Relaxed structures: Mg2TiRh4In

In Mg2TiRh4In, every Ti atom was replaced by Zr, Nb or Hf. Each began in the structure of Mg2TiRh4In, and the atoms and the lattice relaxed within its symmetry.

Mg2TiRh4In (P4/mmm), relaxed in rVV10 (VASP):
{"group": "P4/mmm", "cell": {"a": 4.433, "c": 6.4}, "sites": [["In", "1c", 0.5, 0.5, 0], ["Mg", "1a", 0, 0, 0], ["Mg", "1d", 0.5, 0.5, 0.5], ["Rh", "4i", 0, 0.5, 0.2616], ["Ti", "1b", 0, 0, 0.5]]}

Mg2TiRh4In (P4/mmm), relaxed in SCAN+rVV10 (VASP):
{"group": "P4/mmm", "cell": {"a": 4.337, "c": 6.254}, "sites": [["In", "1c", 0.5, 0.5, 0], ["Mg", "1a", 0, 0, 0], ["Mg", "1d", 0.5, 0.5, 0.5], ["Rh", "4i", 0, 0.5, 0.2616], ["Ti", "1b", 0, 0, 0.5]]}

Mg2TiRh4In (P4/mmm), relaxed in LAK (VASP):
{"group": "P4/mmm", "cell": {"a": 4.431, "c": 6.385}, "sites": [["In", "1c", 0.5, 0.5, 0], ["Mg", "1a", 0, 0, 0], ["Mg", "1d", 0.5, 0.5, 0.5], ["Rh", "4i", 0, 0.5, 0.262], ["Ti", "1b", 0, 0, 0.5]]}

Mg2ZrRh4In (P4/mmm), relaxed in PBEsol (our DFT code):
{"group": "P4/mmm", "cell": {"a": 4.432, "c": 6.347}, "sites": [["In", "1c", 0.5, 0.5, 0], ["Mg", "1a", 0, 0, 0], ["Mg", "1d", 0.5, 0.5, 0.5], ["Rh", "4i", 0, 0.5, 0.2513], ["Zr", "1b", 0, 0, 0.5]]}

Mg2ZrRh4In (P4/mmm), relaxed in rVV10 (VASP):
{"group": "P4/mmm", "cell": {"a": 4.522, "c": 6.472}, "sites": [["In", "1c", 0.5, 0.5, 0], ["Mg", "1a", 0, 0, 0], ["Mg", "1d", 0.5, 0.5, 0.5], ["Rh", "4i", 0, 0.5, 0.2517], ["Zr", "1b", 0, 0, 0.5]]}

Mg2ZrRh4In (P4/mmm), relaxed in SCAN+rVV10 (VASP):
{"group": "P4/mmm", "cell": {"a": 4.416, "c": 6.334}, "sites": [["In", "1c", 0.5, 0.5, 0], ["Mg", "1a", 0, 0, 0], ["Mg", "1d", 0.5, 0.5, 0.5], ["Rh", "4i", 0, 0.5, 0.2504], ["Zr", "1b", 0, 0, 0.5]]}

Mg2ZrRh4In (P4/mmm), relaxed in LAK (VASP):
{"group": "P4/mmm", "cell": {"a": 4.527, "c": 6.464}, "sites": [["In", "1c", 0.5, 0.5, 0], ["Mg", "1a", 0, 0, 0], ["Mg", "1d", 0.5, 0.5, 0.5], ["Rh", "4i", 0, 0.5, 0.2517], ["Zr", "1b", 0, 0, 0.5]]}

Mg2NbRh4In (P4/mmm), relaxed in rVV10 (VASP):
{"group": "P4/mmm", "cell": {"a": 4.431, "c": 6.587}, "sites": [["In", "1c", 0.5, 0.5, 0], ["Mg", "1a", 0, 0, 0], ["Mg", "1d", 0.5, 0.5, 0.5], ["Nb", "1b", 0, 0, 0.5], ["Rh", "4i", 0, 0.5, 0.259]]}

Mg2NbRh4In (P4/mmm), relaxed in SCAN+rVV10 (VASP):
{"group": "P4/mmm", "cell": {"a": 4.343, "c": 6.41}, "sites": [["In", "1c", 0.5, 0.5, 0], ["Mg", "1a", 0, 0, 0], ["Mg", "1d", 0.5, 0.5, 0.5], ["Nb", "1b", 0, 0, 0.5], ["Rh", "4i", 0, 0.5, 0.2608]]}

Mg2NbRh4In (P4/mmm), relaxed in LAK (VASP):
{"group": "P4/mmm", "cell": {"a": 4.453, "c": 6.52}, "sites": [["In", "1c", 0.5, 0.5, 0], ["Mg", "1a", 0, 0, 0], ["Mg", "1d", 0.5, 0.5, 0.5], ["Nb", "1b", 0, 0, 0.5], ["Rh", "4i", 0, 0.5, 0.259]]}

Mg2HfRh4In (P4/mmm), relaxed in PBEsol (our DFT code):
{"group": "P4/mmm", "cell": {"a": 4.423, "c": 6.329}, "sites": [["Hf", "1b", 0, 0, 0.5], ["In", "1c", 0.5, 0.5, 0], ["Mg", "1a", 0, 0, 0], ["Mg", "1d", 0.5, 0.5, 0.5], ["Rh", "4i", 0, 0.5, 0.2526]]}

Mg2HfRh4In (P4/mmm), relaxed in rVV10 (VASP):
{"group": "P4/mmm", "cell": {"a": 4.509, "c": 6.454}, "sites": [["Hf", "1b", 0, 0, 0.5], ["In", "1c", 0.5, 0.5, 0], ["Mg", "1a", 0, 0, 0], ["Mg", "1d", 0.5, 0.5, 0.5], ["Rh", "4i", 0, 0.5, 0.2534]]}

Mg2HfRh4In (P4/mmm), relaxed in SCAN+rVV10 (VASP):
{"group": "P4/mmm", "cell": {"a": 4.397, "c": 6.307}, "sites": [["Hf", "1b", 0, 0, 0.5], ["In", "1c", 0.5, 0.5, 0], ["Mg", "1a", 0, 0, 0], ["Mg", "1d", 0.5, 0.5, 0.5], ["Rh", "4i", 0, 0.5, 0.2519]]}

Mg2HfRh4In (P4/mmm), relaxed in LAK (VASP):
{"group": "P4/mmm", "cell": {"a": 4.508, "c": 6.44}, "sites": [["Hf", "1b", 0, 0, 0.5], ["In", "1c", 0.5, 0.5, 0], ["Mg", "1a", 0, 0, 0], ["Mg", "1d", 0.5, 0.5, 0.5], ["Rh", "4i", 0, 0.5, 0.2542]]}
